Relaxed structures: HfTa2Nb2

Films of HfTa2Nb2 were cut with (0001), (10-10), (11-20) or (10-11) faces. Each has the bulk's composition, and bare surfaces. Indices refer to the conventional cell of the ordered crystal (R-3m). The in-plane lattice was held at the bulk's, and all atoms relaxed.

HfTa2Nb2 (R-3m), relaxed in WC (GPAW):
{"group": "R-3m", "cell": {"a": 4.706, "c": 14.323}, "sites": [["Hf", "3a", 0, 0, 0], ["Nb", "6c", 0, 0, 0.4063], ["Ta", "6c", 0, 0, 0.205]]}

The (0001) surface of HfTa2Nb2 (R-3m), 9.5 Å film, relaxed in r2SCAN (our DFT code):
10
Lattice="4.7448 0 0 -2.3724 4.1091 0 0 0 21.4359" pbc="T T F"
Ta 0 0 6.776
Nb 2.372 1.37 7.362
Hf 0 2.739 8.237
Nb 0 0 9.401
Ta 2.372 1.37 10.251
Ta 0 2.739 11.185
Nb 0 0 12.034
Hf 2.372 1.37 13.199
Nb 0 2.739 14.074
Ta 0 0 14.66

The (0001) surface of HfTa2Nb2 (R-3m), 9.5 Å film, relaxed in PBEsol (our DFT code):
10
Lattice="4.6997 0 0 -2.3499 4.0701 0 0 0 21.4359" pbc="T T F"
Ta 0 0 6.795
Nb 2.35 1.357 7.393
Hf 0 2.713 8.259
Nb 0 0 9.398
Ta 2.35 1.357 10.255
Ta 0 2.713 11.181
Nb 0 0 12.038
Hf 2.35 1.357 13.177
Nb 0 2.713 14.043
Ta 0 0 14.641

The (10-10) surface of HfTa2Nb2 (R-3m), 10.9 Å film, relaxed in r2SCAN (our DFT code):
40
Lattice="14.4064 0 0 0 4.7448 0 0 0 22.4969" pbc="T T F"
Nb 0.966 2.372 6.51
Nb 3.297 2.372 6.509
Hf 9.419 2.372 6.534
Ta 6.581 2.372 6.809
Ta 12.355 2.372 6.754
Nb 13.441 0 7.741
Ta 1.835 0 7.818
Hf 4.776 0 7.832
Nb 10.728 0 7.776
Ta 7.772 0 7.882
Ta 2.815 2.372 9.186
Nb 5.764 2.372 9.21
Nb 8.556 2.372 9.196
Ta 11.418 2.372 9.243
Hf 14.329 2.372 9.153
Nb 3.683 0 10.546
Nb 1.019 0 10.558
Ta 6.623 0 10.584
Hf 9.589 0 10.589
Ta 12.548 0 10.607
Ta 1.859 2.372 11.89
Hf 4.817 2.372 11.908
Ta 7.784 2.372 11.913
Nb 13.388 2.372 11.939
Nb 10.723 2.372 11.951
Hf 0.077 0 13.344
Ta 2.988 0 13.254
Nb 5.85 0 13.301
Nb 8.643 0 13.287
Ta 11.591 0 13.311
Ta 6.634 2.372 14.615
Nb 3.678 2.372 14.721
Hf 9.63 2.372 14.665
Ta 12.571 2.372 14.679
Nb 0.965 2.372 14.756
Ta 2.051 0 15.743
Ta 7.825 0 15.688
Hf 4.987 0 15.963
Nb 11.11 0 15.988
Nb 13.44 0 15.987

The (10-10) surface of HfTa2Nb2 (R-3m), 10.9 Å film, relaxed in PBEsol (our DFT code):
40
Lattice="14.2908 0 0 0 4.6997 0 0 0 22.4969" pbc="T T F"
Nb 0.947 2.35 6.563
Nb 3.35 2.35 6.591
Hf 9.363 2.35 6.58
Ta 6.511 2.35 6.823
Ta 12.295 2.35 6.782
Ta 1.826 0 7.842
Nb 10.624 0 7.82
Nb 13.342 0 7.784
Hf 4.739 0 7.855
Ta 7.699 0 7.907
Ta 2.803 2.35 9.208
Nb 5.705 2.35 9.223
Nb 8.487 2.35 9.203
Ta 11.333 2.35 9.247
Hf 14.224 2.35 9.187
Nb 1.005 0 10.565
Nb 3.674 0 10.562
Ta 6.568 0 10.589
Hf 9.507 0 10.582
Ta 12.442 0 10.607
Ta 1.849 2.35 11.89
Hf 4.784 2.35 11.915
Ta 7.723 2.35 11.908
Nb 10.617 2.35 11.935
Nb 13.285 2.35 11.932
Ta 2.957 0 13.25
Hf 0.067 0 13.31
Nb 5.804 0 13.294
Nb 8.586 0 13.274
Ta 11.488 0 13.289
Ta 6.591 2.35 14.59
Hf 9.552 2.35 14.642
Nb 0.949 2.35 14.713
Nb 3.667 2.35 14.677
Ta 12.465 2.35 14.655
Ta 1.996 0 15.715
Ta 7.78 0 15.674
Hf 4.928 0 15.917
Nb 10.941 0 15.906
Nb 13.344 0 15.934

The (11-20) surface of HfTa2Nb2 (R-3m), 11.7 Å film, relaxed in r2SCAN (our DFT code):
25
Lattice="7.2854 0.0055 0 -1.1093 5.4161 0 0 0 22.3995" pbc="T T F"
Nb 0.3 1.676 6.514
Hf 3.088 2.711 6.483
Nb 5.876 3.745 6.514
Ta 5.06 0.466 6.635
Ta 1.116 4.955 6.635
Hf 0 0 8.843
Nb 2.743 1.039 8.811
Ta 5.345 2.21 8.805
Ta 0.831 3.212 8.805
Nb 3.433 4.382 8.811
Ta 5.067 0.498 11.2
Nb 0.339 1.725 11.2
Hf 3.088 2.711 11.2
Nb 5.837 3.697 11.2
Ta 1.109 4.923 11.2
Hf 0 0 13.556
Nb 2.743 1.039 13.588
Ta 5.345 2.21 13.594
Ta 0.831 3.212 13.594
Nb 3.433 4.382 13.588
Ta 5.06 0.466 15.764
Ta 1.116 4.955 15.764
Nb 0.3 1.676 15.886
Hf 3.088 2.711 15.916
Nb 5.876 3.745 15.886

The (11-20) surface of HfTa2Nb2 (R-3m), 11.7 Å film, relaxed in PBEsol (our DFT code):
25
Lattice="7.2209 0.0002 0 -1.1034 5.37 0 0 0 22.3995" pbc="T T F"
Hf 3.059 2.685 6.519
Nb 0.305 1.654 6.569
Nb 5.813 3.716 6.569
Ta 5.013 0.461 6.669
Ta 1.105 4.909 6.669
Nb 2.714 1.035 8.835
Ta 5.296 2.185 8.834
Ta 0.822 3.185 8.834
Nb 3.404 4.336 8.835
Hf 0 0 8.873
Ta 5.013 0.489 11.2
Nb 0.341 1.698 11.2
Hf 3.059 2.685 11.2
Nb 5.776 3.672 11.2
Ta 1.104 4.882 11.2
Hf 0 0 13.526
Nb 2.714 1.035 13.565
Ta 5.296 2.185 13.566
Ta 0.822 3.185 13.566
Nb 3.404 4.336 13.565
Ta 5.013 0.461 15.73
Ta 1.105 4.909 15.73
Nb 0.305 1.654 15.831
Nb 5.813 3.716 15.831
Hf 3.059 2.685 15.88

The (10-11) surface of HfTa2Nb2 (R-3m), 11.7 Å film, relaxed in r2SCAN (our DFT code):
15
Lattice="4.7448 0 0 -2.3724 4.9937 0 0 0 24.0122" pbc="T T F"
Nb 0 2.141 6.695
Ta 2.372 4.208 7.409
Hf 2.372 1.266 7.978
Ta 0 3.449 8.904
Nb 0 0.668 9.569
Nb 2.372 2.977 10.407
Ta 2.372 0.142 11.179
Hf 0 2.248 12.006
Ta 2.372 4.354 12.833
Nb 2.372 1.519 13.606
Nb 0 3.828 14.443
Ta 0 1.046 15.109
Hf 2.372 3.23 16.034
Ta 2.372 0.288 16.603
Nb 0 2.354 17.317

The (10-11) surface of HfTa2Nb2 (R-3m), 11.7 Å film, relaxed in PBEsol (our DFT code):
15
Lattice="4.6997 0 0 -2.3499 4.953 0 0 0 24.0122" pbc="T T F"
Nb 0 2.075 6.752
Ta 2.35 4.142 7.441
Hf 2.35 1.226 8.01
Ta 0 3.397 8.939
Nb 0 0.636 9.601
Nb 2.35 2.909 10.424
Ta 2.35 0.128 11.201
Hf 0 2.229 12.006
Ta 2.35 4.331 12.811
Nb 2.35 1.55 13.589
Nb 0 3.823 14.411
Ta 0 1.062 15.073
Hf 2.35 3.233 16.002
Ta 2.35 0.317 16.571
Nb 0 2.384 17.26

The (10-11) surface of HfTa2Nb2 (R-3m), 11.7 Å film, relaxed in WC (GPAW):
15
Lattice="4.7059 0 0 -2.353 4.9641 0 0 0 24.0122" pbc="T T F"
Nb 0 2.053 6.74
Ta 2.353 4.132 7.431
Hf 2.353 1.213 8
Ta 0 3.389 8.934
Nb 0 0.627 9.599
Nb 2.353 2.907 10.42
Ta 2.353 0.128 11.204
Hf 0 2.234 12.006
Ta 2.353 4.341 12.808
Nb 2.353 1.562 13.592
Nb 0 3.842 14.413
Ta 0 1.08 15.078
Hf 2.353 3.256 16.012
Ta 2.353 0.337 16.581
Nb 0 2.416 17.272
